Relaxed structures: NaLiNb2O6

One point defect at a time was put into NaLiNb2O6: Na-on-Li antisite; Li-on-Nb antisite (site 1 of 2); Nb interstitial. The perfect cell has 40 atoms. Its lattice was held, and the atoms relaxed.

NaLiNb2O6 (R3), relaxed in LDA (Quantum ESPRESSO):
{"group": "R3", "cell": {"a": 5.231, "c": 14.476}, "sites": [["Li", "3a", 0, 0, 0.3549], ["Na", "3a", 0, 0, 0.6385], ["Nb", "3a", 0, 0, 0.1459], ["Nb", "3a", 0, 0, 0.8525], ["O", "9b", 0.0133, 0.372, 0.4251], ["O", "9b", 0.0733, 0.7225, 0.9109]]}

A neutral Na-on-Li antisite in NaLiNb2O6 (R3), 40-atom cell, relaxed in LDA (Quantum ESPRESSO):
{"group": "R3", "cell": {"a": 10.461, "c": 14.476}, "sites": [["Li", "9b", 0.0008, 0.5031, 0.3566], ["Na", "3a", 0, 0, 0.3577], ["Na", "3a", 0, 0, 0.6405], ["Na", "9b", 0.0028, 0.501, 0.6379], ["Nb", "3a", 0, 0, 0.1417], ["Nb", "3a", 0, 0, 0.854], ["Nb", "9b", 0.1666, 0.3334, 0.1853], ["Nb", "9b", 0.1669, 0.8316, 0.4811], ["O", "9b", 0.0064, 0.7027, 0.5797], ["O", "9b", 0.009, 0.2013, 0.5766], ["O", "9b", 0.0183, 0.8447, 0.09], ["O", "9b", 0.0199, 0.3495, 0.0909], ["O", "9b", 0.0218, 0.1576, 0.2388], ["O", "9b", 0.1446, 0.6742, 0.0914], ["O", "9b", 0.1575, 0.1478, 0.7607], ["O", "9b", 0.1761, 0.0389, 0.913]]}

A neutral Li-on-Nb antisite (site 1 of 2) in NaLiNb2O6 (R3), 40-atom cell, spin-polarized, relaxed in LDA (Quantum ESPRESSO):
{"group": "R3", "cell": {"a": 10.461, "c": 14.476}, "sites": [["Li", "3a", 0, 0, 0.3598], ["Li", "3a", 0, 0, 0.8321], ["Li", "9b", 0.0033, 0.4952, 0.3612], ["Na", "3a", 0, 0, 0.6468], ["Na", "9b", 0.0056, 0.5063, 0.636], ["Nb", "3a", 0, 0, 0.1454], ["Nb", "9b", 0.0011, 0.4923, 0.8495], ["Nb", "9b", 0.1585, 0.8197, 0.4761], ["O", "9b", 0.0014, 0.3159, 0.4241], ["O", "9b", 0.0157, 0.2139, 0.5826], ["O", "9b", 0.0197, 0.156, 0.2413], ["O", "9b", 0.0255, 0.8503, 0.0902], ["O", "9b", 0.0348, 0.6693, 0.2422], ["O", "9b", 0.1631, 0.681, 0.0933], ["O", "9b", 0.1639, 0.1638, 0.7587], ["O", "9b", 0.1814, 0.4591, 0.5835]]}

A neutral Nb interstitial in NaLiNb2O6 (R3), 40-atom cell, spin-polarized, relaxed in LDA (Quantum ESPRESSO):
41
Lattice="0 -6.0398 -4.8254 -5.2307 3.0199 -4.8254 5.2307 3.0199 -4.8254" pbc="T T T"
Nb 0.047 0.043 -12.416
O 0.614 -1.38 -11.045
O -1.471 0.298 -10.99
O 1.083 1.261 -11.047
Na -2.667 -1.463 -10.374
Na 2.632 -1.649 -10.123
Na -0.079 3.053 -10.105
Li -0.171 -0.035 -9.458
O -3.568 0.022 -8.585
O -3.557 -2.782 -8.534
O -0.953 -1.618 -8.516
O 4.216 -1.587 -8.365
O 2.011 -0.073 -8.415
O 1.569 2.744 -8.412
O 1.71 -2.955 -8.293
O -0.844 1.634 -8.317
O -0.713 4.506 -8.348
Nb -0.041 -3.081 -7.521
Nb -2.555 -1.285 -7.503
Nb -2.549 1.362 -7.508
Nb 2.59 -1.528 -7.061
Nb 2.621 1.502 -7.136
Nb -0.014 3.056 -7.042
O 0.482 -4.484 -6.175
O -1.554 -2.724 -6.159
O 0.915 -1.798 -6.229
O -4.094 1.697 -6.169
O -1.617 2.753 -6.164
O -2.068 0.05 -6.017
O 3.053 -0.015 -5.955
O 1.074 1.872 -5.975
O 3.711 2.641 -6.024
Na 0.12 0.033 -5.268
Nb -2.593 -1.552 -4.834
Li 0.009 -3.199 -4.603
Li -2.54 1.751 -4.628
Li 2.615 1.441 -4.256
O -0.959 -1.304 -3.579
O 1.621 -0.097 -3.497
O -0.797 1.445 -3.539
Nb 0.093 -0.062 -2.296
